Crystal record: ZrMn6Al6 (Immm)

The starting structure is Materials Project mp-1215711.

Method
VASP relaxed the atoms and the lattice in PBE, with PBE PAW potentials (Al, Mn_pv, Zr_sv), a 520 eV cutoff, Gaussian smearing of 0.1 eV and 5×3×3 k-points along the computed cell's own vectors. The spins are collinear and spin–orbit coupling is left out, so no moment has an orbital part. An atom's moment is the part within a sphere round it, so the atoms' moments needn't add up to the cell's. In a test, such moments on V to Ni lay typically 0.2 to 0.4 μB from measured ordered moments. In a test, a search of spin orders like the one below ended with antiparallel spins for three in four known antiferromagnets, and with parallel ones for seven in eight ferromagnets.

Computing times, on virtual CPUs of a shared server
Method | k-points | Work | Runs | Total CPU time
PBE (VASP) | 5×3×3 | 1 cell of 26 atoms, relaxed | 13 | 21 h
A total includes any relaxation, mostly from another method's geometry, and further runs for band edges, spin states, other properties or references, whose cells and meshes can differ.

The PBE formation energy is against the pure elements, each relaxed by the same method, and has no fitted corrections. In a test on known compounds, such values lay typically 0.05 eV per atom from measured enthalpies, and over 0.18 in one case of ten. It doesn't show whether the crystal is stable against other compounds.

Results
Property | Method and value
Net spin moment of the 26-atom cell | PBE gives 0.00 μB
Formation energy | PBE gives −0.267 eV/atom
Volume | PBE gives 14.02 Å³ per atom

In PBE the state given has antiparallel spins that cancel, and no gap or one of under 0.1 eV. Its spins started with sizes of 4 μB on Mn. The cell was doubled to hold this order. The crystal was first relaxed from a start with parallel spins, and two other patterns of signs were then tried at that geometry. The lower lay 10 meV per atom of Mn below the first state, so it was relaxed in its turn and is the one given. The first had antiparallel spins that don't cancel, with a net moment of 10.59 μB for this cell. So small a difference leaves the true order open. The relaxation kept the symmetry of the atoms and their starting spins. Any distortions of under 0.02 Å were then averaged out.

Structure
The crystal is orthorhombic (Immm). Its 26-atom cell in JSON:
{"lattice_angstrom": [[5.0618, 0.0, 0.0], [0.0, -8.408, 0.0], [0.0, 0.0, -8.5652]], "species": ["Al", "Al", "Al", "Al", "Al", "Al", "Al", "Al", "Al", "Al", "Al", "Al", "Mn", "Mn", "Mn", "Mn", "Mn", "Mn", "Mn", "Mn", "Mn", "Mn", "Mn", "Mn", "Zr", "Zr"], "fractional": [[0.0, 0.6569, 0.0], [0.0, 0.3431, 0.0], [0.0, 0.0, 0.6646], [0.0, 0.0, 0.3354], [0.0, 0.6869, 0.5], [0.5, 0.8131, 0.0], [0.5, 0.1569, 0.5], [0.5, 0.8431, 0.5], [0.5, 0.5, 0.1646], [0.5, 0.5, 0.8354], [0.5, 0.1869, 0.0], [0.0, 0.3131, 0.5], [0.25, 0.25, 0.75], [0.25, 0.75, 0.25], [0.75, 0.75, 0.75], [0.25, 0.75, 0.75], [0.0, 0.5, 0.7424], [0.5, 0.0, 0.7576], [0.75, 0.75, 0.25], [0.75, 0.25, 0.75], [0.25, 0.25, 0.25], [0.75, 0.25, 0.25], [0.5, 0.0, 0.2424], [0.0, 0.5, 0.2576], [0.0, 0.0, 0.0], [0.5, 0.5, 0.5]]}

Spin moments in μB, in the same order of atoms:
PBE: 0.00 0.00 −0.03 0.03 0.00 0.00 0.00 0.00 0.03 −0.03 0.00 0.00 1.70 −1.70 1.70 1.70 −1.37 −1.37 −1.70 1.70 −1.70 −1.70 1.37 1.37 0.00 0.00